Relaxed structures: W3MoSe8

Biaxial strain was applied to W3MoSe8 in the (0001) plane. Positive strain is tensile. The atoms and the rest of the lattice relaxed, so that the only stress is the imposed one.

W3MoSe8 (P-6m2), -0.5% biaxial strain in the (0001) plane, relaxed in PBE+D3(BJ) (VASP):
{"group": "P-6m2", "cell": {"a": 3.264, "c": 25.599}, "sites": [["Mo", "1f", "2/3", "1/3", 0.5], ["Se", "2h", "1/3", "2/3", 0.0661], ["Se", "2h", "1/3", "2/3", 0.4343], ["Se", "2i", "2/3", "1/3", 0.1842], ["Se", "2i", "2/3", "1/3", 0.3165], ["W", "1e", "2/3", "1/3", 0], ["W", "2h", "1/3", "2/3", 0.2503]]}

W3MoSe8 (P-6m2), +0.5% biaxial strain in the (0001) plane, relaxed in PBE+D3(BJ) (VASP):
{"group": "P-6m2", "cell": {"a": 3.296, "c": 25.498}, "sites": [["Mo", "1f", "2/3", "1/3", 0.5], ["Se", "2h", "1/3", "2/3", 0.0659], ["Se", "2h", "1/3", "2/3", 0.4345], ["Se", "2i", "2/3", "1/3", 0.1844], ["Se", "2i", "2/3", "1/3", 0.3163], ["W", "1e", "2/3", "1/3", 0], ["W", "2h", "1/3", "2/3", 0.2503]]}

W3MoSe8 (P-6m2), +1% biaxial strain in the (0001) plane, relaxed in PBE+D3(BJ) (VASP):
{"group": "P-6m2", "cell": {"a": 3.313, "c": 25.449}, "sites": [["Mo", "1f", "2/3", "1/3", 0.5], ["Se", "2h", "1/3", "2/3", 0.0658], ["Se", "2h", "1/3", "2/3", 0.4346], ["Se", "2i", "2/3", "1/3", 0.1845], ["Se", "2i", "2/3", "1/3", 0.3161], ["W", "1e", "2/3", "1/3", 0], ["W", "2h", "1/3", "2/3", 0.2503]]}

W3MoSe8 (P-6m2), +1% biaxial strain in the (0001) plane, other dimensions held, relaxed in PBE+D3(BJ) (VASP):
{"group": "P-6m2", "cell": {"a": 3.313, "c": 25.545}, "sites": [["Mo", "1f", "2/3", "1/3", 0.5], ["Se", "2h", "1/3", "2/3", 0.0656], ["Se", "2h", "1/3", "2/3", 0.4349], ["Se", "2i", "2/3", "1/3", 0.1848], ["Se", "2i", "2/3", "1/3", 0.3159], ["W", "1e", "2/3", "1/3", 0], ["W", "2h", "1/3", "2/3", 0.2503]]}
